Relaxed structures: CaZrO3

Hydrostatic pressure was applied to CaZrO3. The atoms and the lattice relaxed at each pressure.

CaZrO3 (Pnma), at 4 GPa, relaxed in HSE06 (VASP):
{"group": "Pnma", "cell": {"a": 5.726, "b": 7.947, "c": 5.536}, "sites": [["Ca", "4c", 0.0515, 0.25, 0.4863], ["O", "4c", 0.0412, 0.75, 0.1074], ["O", "8d", 0.2002, 0.5569, 0.6975], ["Zr", "4a", 0, 0, 0]]}

CaZrO3 (Pnma), at 4 GPa, relaxed in PBEsol (Quantum ESPRESSO):
{"group": "Pnma", "cell": {"a": 5.709, "b": 7.907, "c": 5.504}, "sites": [["Ca", "4c", 0.0541, 0.25, 0.4855], ["O", "4c", 0.0435, 0.75, 0.1117], ["O", "8d", 0.1986, 0.5593, 0.6956], ["Zr", "4a", 0, 0, 0]]}

CaZrO3 (Pnma), at 4 GPa, relaxed in r2SCAN (VASP):
{"group": "Pnma", "cell": {"a": 5.742, "b": 7.956, "c": 5.542}, "sites": [["Ca", "4c", 0.0536, 0.25, 0.4858], ["O", "4c", 0.042, 0.75, 0.1091], ["O", "8d", 0.1994, 0.5577, 0.6963], ["Zr", "4a", 0, 0, 0]]}

CaZrO3 (Pnma), at 8 GPa, relaxed in HSE06 (VASP):
{"group": "Pnma", "cell": {"a": 5.692, "b": 7.887, "c": 5.493}, "sites": [["Ca", "4c", 0.0532, 0.25, 0.486], ["O", "4c", 0.0422, 0.75, 0.1095], ["O", "8d", 0.199, 0.5578, 0.6958], ["Zr", "4a", 0, 0, 0]]}

CaZrO3 (Pnma), at 8 GPa, relaxed in PBEsol (Quantum ESPRESSO):
{"group": "Pnma", "cell": {"a": 5.676, "b": 7.845, "c": 5.459}, "sites": [["Ca", "4c", 0.056, 0.25, 0.485], ["O", "4c", 0.0445, 0.75, 0.1139], ["O", "8d", 0.1974, 0.5601, 0.6939], ["Zr", "4a", 0, 0, 0]]}

CaZrO3 (Pnma), at 8 GPa, relaxed in r2SCAN (VASP):
{"group": "Pnma", "cell": {"a": 5.71, "b": 7.896, "c": 5.497}, "sites": [["Ca", "4c", 0.0554, 0.25, 0.4853], ["O", "4c", 0.0429, 0.75, 0.1112], ["O", "8d", 0.1982, 0.5586, 0.6947], ["Zr", "4a", 0, 0, 0]]}

CaZrO3 (Pnma), at 12 GPa, relaxed in HSE06 (VASP):
{"group": "Pnma", "cell": {"a": 5.662, "b": 7.831, "c": 5.453}, "sites": [["Ca", "4c", 0.055, 0.25, 0.4856], ["O", "4c", 0.0431, 0.75, 0.1116], ["O", "8d", 0.1979, 0.5586, 0.6943], ["Zr", "4a", 0, 0, 0]]}

CaZrO3 (Pnma), at 12 GPa, relaxed in PBEsol (Quantum ESPRESSO):
{"group": "Pnma", "cell": {"a": 5.647, "b": 7.788, "c": 5.417}, "sites": [["Ca", "4c", 0.0579, 0.25, 0.4845], ["O", "4c", 0.0454, 0.75, 0.1161], ["O", "8d", 0.1963, 0.5609, 0.6923], ["Zr", "4a", 0, 0, 0]]}

CaZrO3 (Pnma), at 12 GPa, relaxed in r2SCAN (VASP):
{"group": "Pnma", "cell": {"a": 5.68, "b": 7.84, "c": 5.456}, "sites": [["Ca", "4c", 0.0572, 0.25, 0.4849], ["O", "4c", 0.0437, 0.75, 0.1132], ["O", "8d", 0.1971, 0.5593, 0.6931], ["Zr", "4a", 0, 0, 0]]}
